Relaxed structures: Co2BiO6

One point defect at a time was put into Co2BiO6: Bi-on-Co antisite; Co interstitial. The perfect cell has 27 atoms. Its lattice was held, and the atoms relaxed.

Co2BiO6 (P-31m), spin-polarized, relaxed in r2SCAN+rVV10:
{"group": "P-31m", "cell": {"a": 4.853, "c": 4.559}, "sites": [["Bi", "1a", 0, 0, 0], ["Co", "2d", "1/3", "2/3", 0.5], ["O", "6k", 0, 0.3732, 0.276]]}

A neutral Bi-on-Co antisite in Co2BiO6 (P-31m), 27-atom cell, spin-polarized, relaxed in r2SCAN:
{"group": "R32", "cell": {"a": 8.426, "c": 13.828}, "sites": [["Bi", "3a", 0, 0, 0], ["Bi", "9e", 0, 0.6665, 0.5], ["Co", "6c", 0, 0, 0.3331], ["Co", "9d", 0, 0.3481, 0], ["O", "18f", 0.0802, 0.2048, 0.7409], ["O", "18f", 0.0846, 0.2317, 0.0818], ["O", "18f", 0.0949, 0.2093, 0.4077]]}

A neutral Bi-on-Co antisite in Co2BiO6 (P-31m), 27-atom cell, spin-polarized, relaxed in PBEsol (doubtful):
{"group": "R32", "cell": {"a": 8.436, "c": 14.049}, "sites": [["Bi", "3b", 0, 0, 0.5], ["Bi", "9d", 0, 0.6631, 0], ["Co", "6c", 0, 0, 0.1648], ["Co", "9e", 0, 0.3497, 0.5], ["O", "18f", 0.0742, 0.2009, 0.2372], ["O", "18f", 0.0762, 0.2312, 0.5825], ["O", "18f", 0.0942, 0.2086, 0.9072]]}

A neutral Co interstitial in Co2BiO6 (P-31m), 27-atom cell, spin-polarized, relaxed in r2SCAN:
{"group": "R-3m", "cell": {"a": 8.426, "c": 13.828}, "sites": [["Bi", "3b", 0, 0, 0.5], ["Bi", "6c", 0, 0, 0.1939], ["Co", "3a", 0, 0, 0], ["Co", "18f", 0, 0.3336, 0], ["O", "18h", 0.0776, 0.5388, 0.4054], ["O", "18h", 0.0821, 0.541, 0.0761], ["O", "18h", 0.1105, 0.2211, 0.0704]]}

A neutral Co interstitial in Co2BiO6 (P-31m), 27-atom cell, spin-polarized, relaxed in PBEsol (doubtful):
{"group": "R-3m", "cell": {"a": 8.436, "c": 14.049}, "sites": [["Bi", "3b", 0, 0, 0.5], ["Bi", "6c", 0, 0, 0.1937], ["Co", "3a", 0, 0, 0], ["Co", "18f", 0, 0.3342, 0], ["O", "18h", 0.0746, 0.5373, 0.4036], ["O", "18h", 0.0774, 0.5387, 0.0741], ["O", "18h", 0.1111, 0.2221, 0.0681]]}

A neutral Co interstitial in Co2BiO6 (P-31m), 27-atom cell, spin-polarized, relaxed in r2SCAN+rVV10:
{"group": "R-3m", "cell": {"a": 8.406, "c": 13.677}, "sites": [["Bi", "3b", 0, 0, 0.5], ["Bi", "6c", 0, 0, 0.1945], ["Co", "3a", 0, 0, 0], ["Co", "18f", 0, 0.3331, 0], ["O", "18h", 0.0764, 0.5382, 0.4067], ["O", "18h", 0.0832, 0.5416, 0.0766], ["O", "18h", 0.1106, 0.2212, 0.0713]]}
